Co4In3Al7 (P63/mmc)

The starting structure is that of Co2Al5 (P63/mmc), with the Al on one of its sites replaced by In.

VASP relaxed the atoms and the lattice in PBE, with PBE PAW potentials (Al, Co, In_d), a 520 eV cutoff, Gaussian smearing of 0.1 eV and 4×4×4 k-points along the computed cell's own vectors. The spins are collinear and spin–orbit coupling is left out, so no moment has an orbital part. An atom's moment is the part within a sphere round it, so the atoms' moments needn't add up to the cell's.

Computing times, on virtual CPUs of a shared server
Method | k-points | Work | Runs | Total CPU time
PBE (VASP) | 4×4×4 | 1 cell of 28 atoms, relaxed | 5 | 5 h
A total includes any relaxation, mostly from another method's geometry, and further runs for band edges, spin states, other properties or references, whose cells and meshes can differ.

The PBE formation energy is against the pure elements, each relaxed by the same method, and has no fitted corrections. In a test on known compounds, such values lay typically 0.05 eV per atom from measured enthalpies, and over 0.18 in one case of ten. It doesn't show whether the crystal is stable against other compounds.

Property | Method and value
Net spin moment of the 28-atom cell | PBE gives 0.00 μB
Formation energy | PBE gives −0.261 eV/atom
Volume | PBE gives 15.27 Å³ per atom

In PBE the state given has no atom with a moment of 0.1 μB or more, and no gap or one of under 0.1 eV. Its spins started with sizes of 2.5 μB on Co. The crystal was first relaxed from a start with parallel spins, and two other patterns of signs were then tried at that geometry. Both ended with much the same moments as the first. An order that wasn't tried may lie lower. The relaxation kept the symmetry of the atoms and their starting spins. Any distortions of under 0.02 Å were then averaged out.

The crystal is hexagonal, P63/mmc (No. 194), with a = 8.024 Å, c = 7.666 Å. These and the sites are of the conventional cell, and the computed one has 28 atoms.

Element | Site | Position | Spin moment in PBE (μB)
Al | 2a | 0, 0, 0 | 0.00
Al | 12k | 0.3757, 0.1878, 0.0666 | 0.00
Co | 2d | 2/3, 1/3, 1/4 | 0.00
Co | 6h | 0.1196, 0.2392, 1/4 | 0.00
In | 6h | 0.0691, 0.5346, 1/4 | 0.00